Relaxed structures: Sn3Si

A uniaxial stress strained Sn3Si along [110]. Positive strain is tensile. Indices refer to the conventional cell of the ordered crystal (P-4m2). On the cubic axes of the simpler crystal in which Si and Sn aren't told apart, [110] is of the type <100>. The atoms and the rest of the lattice relaxed, so that the only stress is the imposed one.

Sn3Si (P-4m2), relaxed in WC (ABINIT):
{"group": "P-4m2", "cell": {"a": 4.429, "c": 6.292}, "sites": [["Si", "1c", 0.5, 0.5, 0.5], ["Sn", "1a", 0, 0, 0], ["Sn", "2g", 0, 0.5, 0.2712]]}

Sn3Si (P-4m2), relaxed in MS2 (VASP):
{"group": "P-4m2", "cell": {"a": 4.423, "c": 6.291}, "sites": [["Si", "1c", 0.5, 0.5, 0.5], ["Sn", "1a", 0, 0, 0], ["Sn", "2g", 0, 0.5, 0.2697]]}

Sn3Si (P-4m2), relaxed in PBEsol+D3(BJ) (SIESTA):
{"group": "P-4m2", "cell": {"a": 4.402, "c": 6.258}, "sites": [["Si", "1c", 0.5, 0.5, 0.5], ["Sn", "1a", 0, 0, 0], ["Sn", "2g", 0, 0.5, 0.2709]]}

Sn3Si (P-4m2), -0.8% uniaxial strain along [110], relaxed in r2SCAN (VASP):
{"group": "C222", "cell": {"a": 6.227, "b": 6.295, "c": 6.328}, "sites": [["Si", "2c", 0, 0.5, 0.5], ["Sn", "2a", 0, 0, 0], ["Sn", "4k", 0.25, 0.25, 0.2708]]}

Sn3Si (P-4m2), -0.8% uniaxial strain along [110], relaxed in PBEsol (VASP):
{"group": "C222", "cell": {"a": 6.205, "b": 6.274, "c": 6.296}, "sites": [["Si", "2c", 0, 0.5, 0.5], ["Sn", "2a", 0, 0, 0], ["Sn", "4k", 0.25, 0.25, 0.2711]]}

Sn3Si (P-4m2), -0.8% uniaxial strain along [110], relaxed in MS2 (VASP):
{"group": "C222", "cell": {"a": 6.204, "b": 6.273, "c": 6.307}, "sites": [["Si", "2c", 0, 0.5, 0.5], ["Sn", "2a", 0, 0, 0], ["Sn", "4k", 0.25, 0.25, 0.2698]]}

Sn3Si (P-4m2), -0.8% uniaxial strain along [110], relaxed in PBEsol+D3(BJ) (SIESTA):
{"group": "C222", "cell": {"a": 6.176, "b": 6.244, "c": 6.272}, "sites": [["Si", "2c", 0, 0.5, 0.5], ["Sn", "2a", 0, 0, 0], ["Sn", "4k", 0.25, 0.25, 0.2709]]}

Sn3Si (P-4m2), +0.8% uniaxial strain along [110], relaxed in r2SCAN (VASP):
{"group": "C222", "cell": {"a": 6.258, "b": 6.327, "c": 6.3}, "sites": [["Si", "2c", 0, 0.5, 0.5], ["Sn", "2a", 0, 0, 0], ["Sn", "4k", 0.25, 0.25, 0.7292]]}

Sn3Si (P-4m2), +0.8% uniaxial strain along [110], relaxed in PBEsol (VASP):
{"group": "C222", "cell": {"a": 6.237, "b": 6.305, "c": 6.266}, "sites": [["Si", "2c", 0, 0.5, 0.5], ["Sn", "2a", 0, 0, 0], ["Sn", "4k", 0.25, 0.25, 0.7289]]}

Sn3Si (P-4m2), +0.8% uniaxial strain along [110], relaxed in MS2 (VASP):
{"group": "C222", "cell": {"a": 6.237, "b": 6.305, "c": 6.277}, "sites": [["Si", "2c", 0, 0.5, 0.5], ["Sn", "2a", 0, 0, 0], ["Sn", "4k", 0.25, 0.25, 0.7302]]}

Sn3Si (P-4m2), +0.8% uniaxial strain along [110], relaxed in PBEsol+D3(BJ) (SIESTA):
{"group": "C222", "cell": {"a": 6.208, "b": 6.275, "c": 6.242}, "sites": [["Si", "2c", 0, 0.5, 0.5], ["Sn", "2a", 0, 0, 0], ["Sn", "4k", 0.25, 0.25, 0.7291]]}

Sn3Si (P-4m2), +1.6% uniaxial strain along [110], relaxed in r2SCAN (VASP):
{"group": "C222", "cell": {"a": 6.243, "b": 6.378, "c": 6.286}, "sites": [["Si", "2c", 0, 0.5, 0.5], ["Sn", "2a", 0, 0, 0], ["Sn", "4k", 0.25, 0.25, 0.7292]]}

Sn3Si (P-4m2), +1.6% uniaxial strain along [110], relaxed in PBEsol (VASP):
{"group": "C222", "cell": {"a": 6.221, "b": 6.355, "c": 6.251}, "sites": [["Si", "2c", 0, 0.5, 0.5], ["Sn", "2a", 0, 0, 0], ["Sn", "4k", 0.25, 0.25, 0.7289]]}

Sn3Si (P-4m2), +1.6% uniaxial strain along [110], relaxed in WC (ABINIT):
{"group": "C222", "cell": {"a": 6.229, "b": 6.364, "c": 6.259}, "sites": [["Si", "2c", 0, 0.5, 0.5], ["Sn", "2a", 0, 0, 0], ["Sn", "4k", 0.25, 0.25, 0.7288]]}

Sn3Si (P-4m2), +1.6% uniaxial strain along [110], relaxed in MS2 (VASP):
{"group": "C222", "cell": {"a": 6.22, "b": 6.355, "c": 6.264}, "sites": [["Si", "2c", 0, 0.5, 0.5], ["Sn", "2a", 0, 0, 0], ["Sn", "4k", 0.25, 0.25, 0.7302]]}

Sn3Si (P-4m2), +1.6% uniaxial strain along [110], relaxed in PBEsol+D3(BJ) (SIESTA):
{"group": "C222", "cell": {"a": 6.192, "b": 6.325, "c": 6.226}, "sites": [["Si", "2c", 0, 0.5, 0.5], ["Sn", "2a", 0, 0, 0], ["Sn", "4k", 0.25, 0.25, 0.729]]}

Sn3Si (P-4m2), +1.6% uniaxial strain along [110], other dimensions held, relaxed in r2SCAN (VASP):
{"group": "C222", "cell": {"a": 6.277, "b": 6.378, "c": 6.313}, "sites": [["Si", "2c", 0, 0.5, 0.5], ["Sn", "2a", 0, 0, 0], ["Sn", "4k", 0.25, 0.25, 0.7294]]}

Sn3Si (P-4m2), +1.6% uniaxial strain along [110], other dimensions held, relaxed in PBEsol (VASP):
{"group": "C222", "cell": {"a": 6.255, "b": 6.355, "c": 6.283}, "sites": [["Si", "2c", 0, 0.5, 0.5], ["Sn", "2a", 0, 0, 0], ["Sn", "4k", 0.25, 0.25, 0.729]]}

Sn3Si (P-4m2), +1.6% uniaxial strain along [110], other dimensions held, relaxed in MS2 (VASP):
{"group": "C222", "cell": {"a": 6.254, "b": 6.355, "c": 6.29}, "sites": [["Si", "2c", 0, 0.5, 0.5], ["Sn", "2a", 0, 0, 0], ["Sn", "4k", 0.25, 0.25, 0.7303]]}

Sn3Si (P-4m2), +1.6% uniaxial strain along [110], other dimensions held, relaxed in PBEsol+D3(BJ) (SIESTA):
{"group": "C222", "cell": {"a": 6.225, "b": 6.325, "c": 6.258}, "sites": [["Si", "2c", 0, 0.5, 0.5], ["Sn", "2a", 0, 0, 0], ["Sn", "4k", 0.25, 0.25, 0.7293]]}
